Relaxed structures: SnSSe

In SnSSe, every Sn atom was replaced by Zr or Hf. Each began in the structure of SnSSe, and the atoms and the lattice relaxed within its symmetry.

ZrSSe (P-3m1), relaxed in PBE+D3(BJ) (VASP):
{"group": "P-3m1", "cell": {"a": 3.688, "c": 11.757}, "sites": [["S", "2d", "1/3", "2/3", 0.1194], ["Se", "2d", "1/3", "2/3", 0.621], ["Zr", "2c", 0, 0, 0.2389]]}

ZrSSe (P-3m1), held on the lattice of SnSSe, relaxed in PBE+D3(BJ) (VASP):
{"group": "P-3m1", "cell": {"a": 3.754, "c": 11.811}, "sites": [["S", "2d", "1/3", "2/3", 0.1226], ["Se", "2d", "1/3", "2/3", 0.6236], ["Zr", "2c", 0, 0, 0.2389]]}
